Relaxed structures: HfZr2N3

Films of HfZr2N3 with (10-10) faces were cut to different thicknesses. Each has the bulk's composition, and bare surfaces. Indices refer to the conventional cell of the ordered crystal (P-3m1). On the cubic axes of the simpler crystal in which Zr and Hf aren't told apart, (10-10) is of the type {211}. The in-plane lattice was held at the bulk's, and all atoms relaxed.

The (10-10) surface of HfZr2N3 (P-3m1), 5.5 Å film, relaxed in PBEsol (VASP):
12
Lattice="3.2008 0 0 0 7.8765 0 0 0 17.6223" pbc="T T F"
Zr 0 1.394 6.704
N 0 5.122 6.697
N 1.6 0.137 7.441
Hf 1.6 4.093 7.383
Zr 0 6.604 8.139
N 0 2.631 8.378
N 1.6 5.246 9.245
Zr 1.6 1.272 9.483
Hf 0 3.783 10.239
N 0 7.74 10.181
N 1.6 2.755 10.925
Zr 1.6 6.482 10.919

The (10-10) surface of HfZr2N3 (P-3m1), 8.3 Å film, relaxed in PBEsol (VASP):
18
Lattice="3.2008 0 0 0 7.8765 0 0 0 20.3956" pbc="T T F"
Zr 0 1.308 6.68
N 0 5.13 6.746
Hf 1.6 4.055 7.349
N 1.6 0.076 7.407
Zr 0 6.587 8.239
N 0 2.637 8.379
N 1.6 5.173 9.235
Zr 1.6 1.319 9.326
N 0 0 10.198
Hf 0 3.938 10.198
Zr 1.6 6.557 11.07
N 1.6 2.703 11.161
N 0 5.24 12.016
Zr 0 1.289 12.157
Hf 1.6 3.821 13.047
N 1.6 7.8 12.989
N 0 2.746 13.649
Zr 0 6.569 13.716

The (10-10) surface of HfZr2N3 (P-3m1), 11.1 Å film, relaxed in PBEsol (VASP):
24
Lattice="3.2008 0 0 0 7.8765 0 0 0 23.169" pbc="T T F"
Zr 0 1.327 6.687
N 0 5.153 6.752
Hf 1.6 4.078 7.349
N 1.6 0.064 7.413
Zr 0 6.607 8.241
N 0 2.65 8.355
Zr 1.6 1.32 9.327
N 1.6 5.195 9.254
Hf 0 3.889 10.173
N 0 7.85 10.195
Zr 1.6 6.56 11.136
N 1.6 2.698 11.167
Zr 0 1.317 12.032
N 0 5.179 12.002
N 1.6 0.026 12.974
Hf 1.6 3.987 12.996
Zr 0 6.556 13.842
N 0 2.682 13.915
N 1.6 5.227 14.814
Zr 1.6 1.27 14.928
Hf 0 3.799 15.82
N 0 7.813 15.756
N 1.6 2.723 16.417
Zr 1.6 6.549 16.482
